Relaxed structures: AuInSeTe

In AuInSeTe at 2 GPa, every In atom was replaced by Sc, Ga, Y or Tl. Each began in the structure of AuInSeTe, and the atoms and the lattice relaxed at 2 GPa within its symmetry.

AuInSeTe (P3m1), at 2 GPa, relaxed in PBE (GPAW):
{"group": "P3m1", "cell": {"a": 4.417, "c": 7.161}, "sites": [["Au", "1c", "2/3", "1/3", 0.946], ["In", "1a", 0, 0, 0.5399], ["Se", "1a", 0, 0, 0.8994], ["Te", "1c", "2/3", "1/3", 0.3547]]}

AuScSeTe (P3m1), at 2 GPa, relaxed in PBE (GPAW):
{"group": "P3m1", "cell": {"a": 4.391, "c": 6.622}, "sites": [["Au", "1c", "2/3", "1/3", 0.8159], ["Sc", "1a", 0, 0, 0.5784], ["Se", "1a", 0, 0, 0.9583], ["Te", "1c", "2/3", "1/3", 0.3873]]}

AuGaSeTe (P3m1), at 2 GPa, relaxed in PBE (GPAW):
{"group": "P3m1", "cell": {"a": 4.316, "c": 6.922}, "sites": [["Au", "1c", "2/3", "1/3", 0.9611], ["Ga", "1a", 0, 0, 0.5324], ["Se", "1a", 0, 0, 0.8794], ["Te", "1c", "2/3", "1/3", 0.367]]}

AuYSeTe (P3m1), at 2 GPa, relaxed in PBE (GPAW):
{"group": "P3m1", "cell": {"a": 4.631, "c": 6.307}, "sites": [["Au", "1c", "2/3", "1/3", 0.8281], ["Se", "1a", 0, 0, 0.9801], ["Te", "1c", "2/3", "1/3", 0.3711], ["Y", "1a", 0, 0, 0.5608]]}

AuTlSeTe (P3m1), at 2 GPa, relaxed in PBE (GPAW):
{"group": "P3m1", "cell": {"a": 4.438, "c": 7.286}, "sites": [["Au", "1c", "2/3", "1/3", 0.9527], ["Se", "1a", 0, 0, 0.9056], ["Te", "1c", "2/3", "1/3", 0.3441], ["Tl", "1a", 0, 0, 0.5376]]}
